Relaxed structures: Mo

Biaxial strain was applied to pure Mo in the (001) plane. Positive strain is tensile. The atoms and the rest of the lattice relaxed, so that the only stress is the imposed one.

Mo (Im-3m), -1.6% biaxial strain in the (001) plane, relaxed in PBEsol (our DFT code):
{"group": "I4/mmm", "cell": {"a": 3.079, "c": 3.164}, "sites": [["Mo", "2a", 0, 0, 0]]}

Mo (Im-3m), -1.6% biaxial strain in the (001) plane, relaxed in PW91 (VASP):
{"group": "I4/mmm", "cell": {"a": 3.115, "c": 3.201}, "sites": [["Mo", "2a", 0, 0, 0]]}

Mo (Im-3m), -1.6% biaxial strain in the (001) plane, relaxed in r2SCAN (our DFT code):
{"group": "I4/mmm", "cell": {"a": 3.1, "c": 3.185}, "sites": [["Mo", "2a", 0, 0, 0]]}

Mo (Im-3m), -0.8% biaxial strain in the (001) plane, relaxed in PBEsol (our DFT code):
{"group": "I4/mmm", "cell": {"a": 3.104, "c": 3.146}, "sites": [["Mo", "2a", 0, 0, 0]]}

Mo (Im-3m), -0.8% biaxial strain in the (001) plane, relaxed in PW91 (VASP):
{"group": "I4/mmm", "cell": {"a": 3.14, "c": 3.182}, "sites": [["Mo", "2a", 0, 0, 0]]}

Mo (Im-3m), -0.8% biaxial strain in the (001) plane, relaxed in r2SCAN (our DFT code):
{"group": "I4/mmm", "cell": {"a": 3.125, "c": 3.167}, "sites": [["Mo", "2a", 0, 0, 0]]}

Mo (Im-3m), +0.8% biaxial strain in the (001) plane, relaxed in PBEsol (our DFT code):
{"group": "I4/mmm", "cell": {"a": 3.154, "c": 3.113}, "sites": [["Mo", "2a", 0, 0, 0]]}

Mo (Im-3m), +0.8% biaxial strain in the (001) plane, relaxed in PW91 (VASP):
{"group": "I4/mmm", "cell": {"a": 3.191, "c": 3.149}, "sites": [["Mo", "2a", 0, 0, 0]]}

Mo (Im-3m), +0.8% biaxial strain in the (001) plane, relaxed in r2SCAN (our DFT code):
{"group": "I4/mmm", "cell": {"a": 3.176, "c": 3.134}, "sites": [["Mo", "2a", 0, 0, 0]]}

Mo (Im-3m), +1.6% biaxial strain in the (001) plane, relaxed in PBEsol (our DFT code):
{"group": "I4/mmm", "cell": {"a": 3.179, "c": 3.097}, "sites": [["Mo", "2a", 0, 0, 0]]}

Mo (Im-3m), +1.6% biaxial strain in the (001) plane, relaxed in PW91 (VASP):
{"group": "I4/mmm", "cell": {"a": 3.216, "c": 3.132}, "sites": [["Mo", "2a", 0, 0, 0]]}

Mo (Im-3m), +1.6% biaxial strain in the (001) plane, relaxed in r2SCAN (our DFT code):
{"group": "I4/mmm", "cell": {"a": 3.201, "c": 3.118}, "sites": [["Mo", "2a", 0, 0, 0]]}

Mo (Im-3m), +1.6% biaxial strain in the (001) plane, other dimensions held, relaxed in PBEsol (our DFT code):
{"group": "I4/mmm", "cell": {"a": 3.179, "c": 3.129}, "sites": [["Mo", "2a", 0, 0, 0]]}

Mo (Im-3m), +1.6% biaxial strain in the (001) plane, other dimensions held, relaxed in PW91 (VASP):
{"group": "I4/mmm", "cell": {"a": 3.216, "c": 3.165}, "sites": [["Mo", "2a", 0, 0, 0]]}

Mo (Im-3m), +1.6% biaxial strain in the (001) plane, other dimensions held, relaxed in r2SCAN (our DFT code):
{"group": "I4/mmm", "cell": {"a": 3.201, "c": 3.15}, "sites": [["Mo", "2a", 0, 0, 0]]}
